Relaxed structures: Ca3NBi

In Ca3NBi, every Bi atom was replaced by Ge or Sb. Each began in the structure of Ca3NBi, and the atoms and the lattice relaxed within its symmetry.

Ca3NGe (Pm-3m), relaxed in PBEsol (VASP):
{"group": "Pm-3m", "cell": {"a": 4.762}, "sites": [["Ca", "3c", 0, 0.5, 0.5], ["Ge", "1a", 0, 0, 0], ["N", "1b", 0.5, 0.5, 0.5]]}

Ca3NGe (Pm-3m), relaxed in r2SCAN+rVV10 (VASP):
{"group": "Pm-3m", "cell": {"a": 4.787}, "sites": [["Ca", "3c", 0, 0.5, 0.5], ["Ge", "1a", 0, 0, 0], ["N", "1b", 0.5, 0.5, 0.5]]}

Ca3NSb (Pm-3m), relaxed in PBE (Quantum ESPRESSO):
{"group": "Pm-3m", "cell": {"a": 4.864}, "sites": [["Ca", "3c", 0, 0.5, 0.5], ["N", "1b", 0.5, 0.5, 0.5], ["Sb", "1a", 0, 0, 0]]}

Ca3NSb (Pm-3m), relaxed in r2SCAN+rVV10 (VASP):
{"group": "Pm-3m", "cell": {"a": 4.843}, "sites": [["Ca", "3c", 0, 0.5, 0.5], ["N", "1b", 0.5, 0.5, 0.5], ["Sb", "1a", 0, 0, 0]]}

Ca3NSb (Pm-3m), held on the lattice of Ca3NBi, relaxed in PBEsol (VASP):
{"group": "Pm-3m", "cell": {"a": 4.85}, "sites": [["Ca", "3c", 0, 0.5, 0.5], ["N", "1b", 0.5, 0.5, 0.5], ["Sb", "1a", 0, 0, 0]]}

Ca3NSb (Pm-3m), held on the lattice of Ca3NBi, relaxed in PBE (Quantum ESPRESSO):
{"group": "Pm-3m", "cell": {"a": 4.909}, "sites": [["Ca", "3c", 0, 0.5, 0.5], ["N", "1b", 0.5, 0.5, 0.5], ["Sb", "1a", 0, 0, 0]]}

Ca3NSb (Pm-3m), held on the lattice of Ca3NBi, relaxed in r2SCAN+rVV10 (VASP):
{"group": "Pm-3m", "cell": {"a": 4.877}, "sites": [["Ca", "3c", 0, 0.5, 0.5], ["N", "1b", 0.5, 0.5, 0.5], ["Sb", "1a", 0, 0, 0]]}
